Tetragonal LaHf2TaO8 from first principles

This crystal was modelled from LuHf2TaO8 (I-4; itself made from ZrGeO4 by substitution) by replacing Lu by La.

r2SCAN: meta-GGA DFT (VASP), gave the structure
HSE06@PBE: hybrid DFT (GPAW), at the r2SCAN geometry
PBEsol: plane-wave DFT (VASP), relaxed for itself

Computing times, on virtual CPUs of a shared server
Method | k-points | One run
r2SCAN (VASP) | 5×5×5 | not given
r2SCAN (GPAW) | 5×5×5 | 23 min on 8 CPUs
PBEsol (VASP) | 5×5×5 | not given
SCAN (VASP) | 5×5×5 | not given
HSE06@PBE (GPAW) | 3×3×3 | 6.8 min on 4 CPUs
One run is the wall time to compute the 12-atom cell from scratch, at fixed geometry with those k-points, plus any analysis of its bands, orbitals and charges, which differs between methods.

A machine-learned potential finds that this structure, once disturbed, distorts and gains at least 13 meV per atom. In PBEsol, the valence edge lies off the points of symmetry and was only roughly located, which at times puts the hole mass 10% or more off.

Property | r2SCAN | HSE06@PBE | PBEsol
Band gap (eV) | 4.41 | 5.86 | 3.87
Formation energy (eV/atom) | −3.622 | n/a | −3.396
Volume per atom (Å³) | 12.27 | n/a | 12.06
Harmonic-mean hole mass (m_e) | n/a | n/a | 2.19

In r2SCAN the gap is indirect; the valence edge is mainly O p; the conduction edge is mainly Ta d.

At 0 K, the machine-learned potential MACE-MPA-0 finds it unstable against strain.

The crystal is tetragonal (I-4). Its primitive cell in extended XYZ format, in Å:
12
Lattice="-5.2537 0 0 0 5.2537 0 2.6269 -2.6269 -5.335" pbc="T T T"
O -4.05 4.377 -1.528
O 1.077 -1.185 -4.346
O -1.077 1.185 -4.346
O -1.204 0.877 -1.528
O -1.442 3.704 -0.989
O 1.75 1.423 -3.807
O -1.75 -1.423 -3.807
O -3.812 1.55 -0.989
La 0 2.627 -2.668
Hf -2.627 0 -2.668
Hf 0 0 0
Ta -2.627 2.627 0

La has 8 O at 2.41 to 2.46 Å; Hf has 8 O at 2.02 to 2.57 Å; Ta has 4 O at 1.88 Å.